Computed properties of Cd5Sn3 (P4/mmm)

This crystal was derived from In5Sn3 (P4/mmm) by replacing In by Cd.

How was it computed?
Our DFT code relaxed the cell in r2SCAN, with our DFT code's soft PAW datasets, plane waves to 500 eV, Gaussian smearing of 0.1 eV. A copy was also relaxed with the hybrid HSE06 (our DFT code) and PBEsol (our DFT code).

Computing times, on virtual CPUs of a shared AMD EPYC server
Method | k-points | One run
r2SCAN (our DFT code) | 11×11×2 | 60 s on 1 CPU
r2SCAN (VASP) | 11×11×2 | not given
PBEsol (our DFT code) | 11×11×2 | 34 s on 1 CPU
TM (VASP) | 11×11×2 | not given
r2SCAN (our DFT code, second run) | 11×11×2 | 61 s on 1 CPU
HSE06 (our DFT code) | 9×9×2 | 2 min on 6 CPUs
One run is the wall time to compute the 8-atom cell from scratch, at fixed geometry with those k-points, plus any analysis of its bands, orbitals and charges, which differs between methods.

HSE06 tends to make a metal's bands too wide and its moments too large, so a GGA is often nearer to measurement. The density of states is a broadened average over interpolated bands, and can be 20% or more from the value at the Fermi level itself.

Where are the atoms?
The crystal is tetragonal (P4/mmm). Its primitive cell in fractional coordinates:
a, b, c = 3.257, 3.257, 18.168 Å; α, β, γ = 90°, 90°, 90°
Cd 0 0 0
Cd 0 0 0.2579
Cd 0 0 0.7421
Cd 0.5 0.5 0.3709
Cd 0.5 0.5 0.6291
Sn 0 0 0.5
Sn 0.5 0.5 0.1289
Sn 0.5 0.5 0.8711

What is known of its stability?
At 0 K, PBEsol finds a vibration that is very soft or unstable. In r2SCAN it is unstable against its elements.

What does the calculation predict?
Formation energy (eV/atom): r2SCAN gives 0.118, HSE06 gives 0.094, PBEsol gives 0.033
Volume per atom (Å³): r2SCAN gives 24.09, HSE06 gives 24.65, PBEsol gives 23.34
Density of states at E_F (states/eV per atom): r2SCAN gives 0.39, HSE06 gives 0.35, PBEsol gives 0.40
Highest phonon at Γ (cm⁻¹): HSE06 gives 98, PBEsol gives 114

It has no band gap in r2SCAN. It has none in HSE06 either. The machine-learned potential PET-OMAD-S has no result, as it relaxes the crystal to another structure.